Relaxed structures: BeSiN2

In BeSiN2, one Si atom in 8 was replaced by Ti, Mo or Ag. All runs used one cell of 32 atoms, in which the atoms and the lattice relaxed.

Ti substituting for Si in BeSiN2 (Pna21), 1 in 8, relaxed in HSE06:
32
Lattice="-5.0125 -0.0002 -4.6733 5.0184 -0.0007 -4.6795 0.0033 -5.7679 -4.677" pbc="T T T"
N 0.434 -5.022 -12.254
Si -0.422 -3.617 -11.666
N 2.106 -5.08 -9.945
N -2.93 -5.044 -9.945
N -0.374 -3.596 -9.915
Be 0.419 -5.035 -9.355
Be -2.057 -3.612 -9.357
Be 2.911 -3.624 -9.356
Si 0.439 -2.163 -9.345
N 0.434 -5.04 -7.593
N -2.091 -3.626 -7.588
N 2.948 -3.636 -7.582
N 0.397 -2.191 -7.576
N -2.116 -0.702 -7.608
Si -2.938 -5.045 -7.017
Si 2.078 -5.045 -7.025
Si -0.442 -3.637 -7.043
Be -2.914 -2.162 -6.996
Be 2.139 -2.165 -7.032
Be -0.434 -0.701 -7.027
N -0.47 -3.693 -5.307
N 2.234 -2.148 -5.292
N -0.496 -0.634 -5.284
N -2.928 -2.14 -5.219
N 4.622 -0.73 -5.221
Be 0.415 -5.059 -4.678
Ti 0.445 -2.165 -4.725
Si -2.106 -0.692 -4.683
Si 2.974 -0.71 -4.687
N -2.111 -0.69 -2.932
N 0.392 -2.181 -2.832
Be -0.414 -0.716 -2.32

Ti substituting for Si in BeSiN2 (Pna21), 1 in 8, relaxed in PBEsol:
32
Lattice="-5.0209 -0.0003 -4.6837 5.0272 -0.0005 -4.6905 0.0033 -5.7772 -4.6876" pbc="T T T"
N 0.432 -5.036 -12.286
Si -0.424 -3.622 -11.694
N 2.106 -5.082 -9.963
N -2.937 -5.049 -9.963
N -0.379 -3.606 -9.934
Be 0.422 -5.046 -9.375
Be -2.062 -3.619 -9.377
Be 2.916 -3.627 -9.376
Si 0.441 -2.166 -9.368
N 0.432 -5.052 -7.614
N -2.097 -3.626 -7.609
N 2.949 -3.637 -7.604
N 0.402 -2.19 -7.591
N -2.115 -0.707 -7.621
Si -0.443 -3.641 -7.058
Si -2.943 -5.053 -7.032
Si 2.082 -5.053 -7.04
Be -2.918 -2.165 -7.014
Be 2.139 -2.169 -7.048
Be -0.432 -0.704 -7.043
N -0.475 -3.703 -5.315
N 2.241 -2.156 -5.308
N -0.491 -0.632 -5.299
N -2.929 -2.148 -5.236
N 4.633 -0.725 -5.238
Be 0.417 -5.065 -4.686
Ti 0.447 -2.17 -4.736
Si -2.107 -0.695 -4.693
Si 2.978 -0.711 -4.697
N -2.11 -0.695 -2.934
N 0.396 -2.18 -2.837
Be -0.416 -0.715 -2.327

Ti substituting for Si in BeSiN2 (Pna21), 1 in 8, relaxed in r2SCAN:
32
Lattice="-5.0206 -0.0002 -4.6871 5.0267 -0.0008 -4.6936 0.0034 -5.7808 -4.6909" pbc="T T T"
N 0.437 -5.031 -12.29
Si -0.421 -3.624 -11.7
N -2.934 -5.058 -9.977
N 2.111 -5.093 -9.977
N -0.373 -3.602 -9.946
Be 0.42 -5.047 -9.383
Be -2.06 -3.621 -9.385
Be 2.917 -3.633 -9.383
Si 0.439 -2.168 -9.371
N 0.437 -5.049 -7.615
N -2.092 -3.635 -7.61
N 2.955 -3.646 -7.603
N 0.397 -2.198 -7.599
N -2.121 -0.702 -7.633
Si -0.441 -3.645 -7.063
Be 2.143 -2.17 -7.052
Si -2.941 -5.057 -7.037
Si 2.083 -5.056 -7.045
Be -2.919 -2.166 -7.017
Be -0.435 -0.702 -7.047
N -0.473 -3.705 -5.326
N 2.241 -2.153 -5.309
N -0.5 -0.632 -5.301
N -2.934 -2.143 -5.232
N 4.628 -0.733 -5.234
Be 0.415 -5.071 -4.692
Ti 0.444 -2.17 -4.739
Si -2.111 -0.693 -4.696
Si 2.977 -0.712 -4.7
N -2.115 -0.69 -2.943
N 0.392 -2.186 -2.838
Be -0.413 -0.717 -2.327

Mo substituting for Si in BeSiN2 (Pna21), 1 in 8, spin-polarized, relaxed in HSE06:
32
Lattice="-5.0407 -0.0028 -4.6684 5.0438 -0.0068 -4.6718 0.0039 -5.7965 -4.6759" pbc="T T T"
N 0.433 -5.049 -12.24
Si -0.413 -3.628 -11.656
N -2.962 -5.059 -9.936
N 2.107 -5.132 -9.933
N -0.361 -3.611 -9.894
Be 0.413 -5.053 -9.342
Be 2.916 -3.666 -9.335
Be -2.048 -3.637 -9.344
Si 0.447 -2.182 -9.307
N 0.44 -5.072 -7.593
N -2.113 -3.655 -7.585
N 2.973 -3.666 -7.573
N -2.138 -0.705 -7.597
N 0.389 -2.219 -7.515
Si -2.962 -5.076 -7.012
Si 2.086 -5.069 -7.021
Si -0.467 -3.692 -7.044
Be -2.957 -2.175 -6.991
Be 2.203 -2.187 -7.023
Be -0.469 -0.673 -7.018
N -0.518 -3.787 -5.307
N 2.331 -2.169 -5.302
N -0.545 -0.571 -5.297
N -2.944 -2.148 -5.195
N 4.664 -0.746 -5.194
Mo 0.451 -2.171 -4.848
Be 0.409 -5.097 -4.666
Si -2.143 -0.679 -4.672
Si 3.014 -0.713 -4.672
N -2.124 -0.689 -2.927
N 0.398 -2.185 -2.827
Be -0.396 -0.739 -2.318

Mo substituting for Si in BeSiN2 (Pna21), 1 in 8, spin-polarized, relaxed in PBEsol:
32
Lattice="-5.0488 -0.0032 -4.6759 5.0507 -0.0069 -4.6779 0.0031 -5.8058 -4.683" pbc="T T T"
N 0.429 -5.064 -12.262
Si -0.415 -3.63 -11.682
N -2.97 -5.063 -9.943
N 2.105 -5.135 -9.94
N -0.365 -3.62 -9.909
Be 0.417 -5.061 -9.352
Be -2.053 -3.646 -9.354
Be 2.913 -3.669 -9.342
Si 0.446 -2.186 -9.322
N 0.437 -5.085 -7.606
N -2.12 -3.655 -7.598
N 2.971 -3.667 -7.586
N -2.136 -0.711 -7.6
N 0.393 -2.217 -7.519
Si -2.968 -5.083 -7.02
Si 2.088 -5.077 -7.027
Si -0.469 -3.698 -7.05
Be -2.962 -2.178 -7.01
Be 2.2 -2.192 -7.03
Be -0.466 -0.675 -7.028
N -0.527 -3.802 -5.304
N 2.337 -2.178 -5.308
N -0.543 -0.565 -5.305
N -2.946 -2.157 -5.209
N 4.673 -0.744 -5.209
Mo 0.447 -2.175 -4.88
Be 0.412 -5.106 -4.666
Si -2.146 -0.683 -4.674
Si 3.017 -0.714 -4.674
N 0.403 -2.183 -2.851
N -2.124 -0.695 -2.923
Be -0.398 -0.74 -2.328

Mo substituting for Si in BeSiN2 (Pna21), 1 in 8, spin-polarized, relaxed in r2SCAN:
32
Lattice="-5.0476 -0.0028 -4.6858 5.0511 -0.0064 -4.6895 0.0038 -5.8085 -4.6933" pbc="T T T"
N 0.436 -5.056 -12.286
Si -0.413 -3.637 -11.697
N -2.965 -5.072 -9.977
N 2.112 -5.144 -9.974
N -0.36 -3.618 -9.934
Be 0.413 -5.063 -9.378
Be 2.921 -3.674 -9.371
Be -2.051 -3.645 -9.38
Si 0.446 -2.186 -9.343
N 0.442 -5.08 -7.621
N -2.114 -3.663 -7.613
N 2.98 -3.675 -7.601
N 0.389 -2.223 -7.55
N -2.142 -0.706 -7.629
Si -0.465 -3.696 -7.07
Si -2.964 -5.086 -7.038
Si 2.09 -5.079 -7.047
Be -2.959 -2.179 -7.016
Be 2.203 -2.192 -7.05
Be -0.467 -0.676 -7.045
N -0.52 -3.797 -5.331
N 2.336 -2.174 -5.324
N -0.548 -0.569 -5.319
N -2.949 -2.152 -5.214
N 4.668 -0.748 -5.213
Mo 0.45 -2.176 -4.85
Be 0.409 -5.107 -4.684
Si -2.147 -0.681 -4.689
Si 3.015 -0.715 -4.69
N -2.128 -0.689 -2.941
N 0.398 -2.189 -2.826
Be -0.398 -0.738 -2.325
